Monoclinic K2CeCuAgS4 from first principles

This crystal was built from K2ThCu2S4 (C2/m) by replacing Th by Ce, then replacing 50% of the Cu by Ag in an ordered pattern.

We optimised the atoms and lattice with plane-wave r2SCAN in VASP, keeping the symmetry. We then ran the hybrid HSE06 (VASP) on the result. For comparison we relaxed it with PBEsol (VASP).

Computing times, on virtual CPUs of a shared Intel Xeon server
Method | k-points | One run
r2SCAN (VASP) | 7×7×4 | not given
r2SCAN (GPAW) | 7×7×4 | 14 min on 8 CPUs
PBEsol (VASP) | 7×7×4 | not given
TASK (GPAW) | 7×7×4 | 8.8 min on 8 CPUs
HSE12s (VASP) | 4×4×2 | not given
HSE06 (VASP) | 4×4×2 | not given
One run is the wall time to compute the 9-atom cell from scratch, at fixed geometry with those k-points, plus any analysis of its bands, orbitals and charges, which differs between methods.

The formation energy's elemental references include the S8 molecule.

{"space_group": "Cm (No. 8)", "abc_angstrom": [14.9, 4.02, 7.621], "angles": [90, 110.75, 90], "sites": [["S", "2a", 0.8041, 0, 0.8193], ["S", "2a", 0.1946, 0, 0.2051], ["S", "2a", 0.5134, 0, 0.762], ["S", "2a", 0.4735, 0, 0.227], ["K", "2a", 0.8628, 0, 0.4359], ["K", "2a", 0.1319, 0, 0.5674], ["Ag", "2a", 0.6865, 0, 0.9945], ["Cu", "2a", 0.3299, 0, 0.9838], ["Ce", "2a", 0.0034, 0, 0.0051]]}

At 0 K, the machine-learned potential PET-OMat-S finds no imaginary vibration in a supercell of 18 atoms. Its r2SCAN energy of mixing from K2CeCu2S4 and K2CeAg2S4 in the C2/m structure is +13 meV/atom.

Property | r2SCAN | HSE06 | PBEsol
Band gap (eV) | 0.45 | 1.38 | 0.35
Formation energy (eV/atom) | −1.338 | n/a | −1.162
Volume per atom (Å³) | 23.71 | n/a | 22.75

In r2SCAN the valence edge is mainly Cu d, S p and Ce f; the conduction edge is mainly Ce f.